Relaxed structures: CoPt

In CoPt, one Co atom in 16 was replaced by Cd, Pb or Bi. All runs used one cell of 32 atoms, in which the atoms and the lattice relaxed.

Cd substituting for Co in CoPt (P4/mmm), 1 in 16, spin-polarized, relaxed in PBEsol:
{"group": "I4/mmm", "cell": {"a": 7.555, "c": 14.797}, "sites": [["Cd", "2a", 0, 0, 0], ["Co", "2b", 0, 0, 0.5], ["Co", "4c", 0, 0.5, 0], ["Co", "4d", 0, 0.5, 0.25], ["Co", "4e", 0, 0, 0.249], ["Co", "8f", 0.25, 0.25, 0.25], ["Co", "8h", 0.2405, 0.2405, 0.5], ["Pt", "16n", 0, 0.2491, 0.3744], ["Pt", "16n", 0, 0.2552, 0.129]]}

Pb substituting for Co in CoPt (P4/mmm), 1 in 16, spin-polarized, relaxed in PBEsol:
{"group": "I4/mmm", "cell": {"a": 7.585, "c": 14.833}, "sites": [["Co", "2b", 0, 0, 0.5], ["Co", "4c", 0, 0.5, 0], ["Co", "4d", 0, 0.5, 0.25], ["Co", "4e", 0, 0, 0.2494], ["Co", "8f", 0.25, 0.25, 0.25], ["Co", "8h", 0.2368, 0.2368, 0.5], ["Pb", "2a", 0, 0, 0], ["Pt", "16n", 0, 0.2487, 0.374], ["Pt", "16n", 0, 0.2571, 0.13]]}

Bi substituting for Co in CoPt (P4/mmm), 1 in 16, spin-polarized, relaxed in PBEsol:
{"group": "I4/mmm", "cell": {"a": 7.595, "c": 14.843}, "sites": [["Bi", "2a", 0, 0, 0], ["Co", "2b", 0, 0, 0.5], ["Co", "4c", 0, 0.5, 0], ["Co", "4d", 0, 0.5, 0.25], ["Co", "4e", 0, 0, 0.2495], ["Co", "8f", 0.25, 0.25, 0.25], ["Co", "8h", 0.2356, 0.2356, 0.5], ["Pt", "16n", 0, 0.2485, 0.3738], ["Pt", "16n", 0, 0.2577, 0.1302]]}
